Monoclinic Be2Ge2PAs3 from first principles

The starting structure is a calculated one from the Open Quantum Materials Database.

r2SCAN: meta-GGA DFT (our DFT code), gave the structure
HSE06: hybrid DFT (our DFT code), relaxed for itself
PBEsol: plane-wave DFT (our DFT code), relaxed for itself

Computing times, on virtual CPUs of a shared AMD EPYC server
Method | k-points | One run
r2SCAN (our DFT code) | 8×8×8 | 3.3 min on 1 CPU
r2SCAN (GPAW) | 8×8×8 | not given
PBEsol (our DFT code) | 8×8×8 | 1.9 min on 1 CPU
SCAN+rVV10 (VASP) | 8×8×8 | not given
r2SCAN+D3(BJ) (our DFT code) | 8×8×8 | 1.8 min on 1 CPU
SCAN0 (VASP) | 3×3×3 | not given
HSE06 (our DFT code) | 8×8×8 | 1.9 min on 8 CPUs
One run is the wall time to compute the 8-atom cell from scratch, at fixed geometry with those k-points, plus any analysis of its bands, orbitals and charges, which differs between methods. Semilocal runs correct the energies, forces and stresses of SCAN0 (VASP) for a coarse k-mesh, and a single run's time leaves them out.

The formation energy's elemental references include orthorhombic P.

The crystal is monoclinic (C2). Its primitive cell in JSON:
{"lattice_angstrom": [[5.9928, -2.6749, -0.0069], [5.9928, 2.6749, -0.0069], [-2.3732, 0.0, 4.7863]], "species": ["Be", "Be", "P", "Ge", "Ge", "As", "As", "As"], "fractional": [[0.122, 0.1213, 0.863], [0.8787, 0.878, 0.137], [0.7813, 0.2187, 0.5], [0.6375, 0.6096, 0.3789], [0.3904, 0.3625, 0.6211], [0.2307, 0.7693, 0.0], [0.0078, 0.4925, 0.2199], [0.5075, 0.9922, 0.7801]]}

Band gap (eV): r2SCAN gives 0.93, HSE06 gives 1.31, PBEsol gives 0.54
Formation energy (eV/atom): r2SCAN gives −0.271, HSE06 gives −0.279, PBEsol gives −0.188
Volume per atom (Å³): r2SCAN gives 19.17, HSE06 gives 19.10, PBEsol gives 18.96
Harmonic-mean electron mass (m_e): r2SCAN gives 0.321, HSE06 gives 0.318

In r2SCAN the gap is indirect; the valence edge is mainly As p; the conduction edge is mainly As p and Ge s. SCAN0 typically makes a semiconductor's gap 0.7 eV too wide. The hybrid SCAN0 in the program VASP disagrees on the band gap, giving 2.12 eV.

At 0 K, r2SCAN finds no imaginary vibration at the zone centre.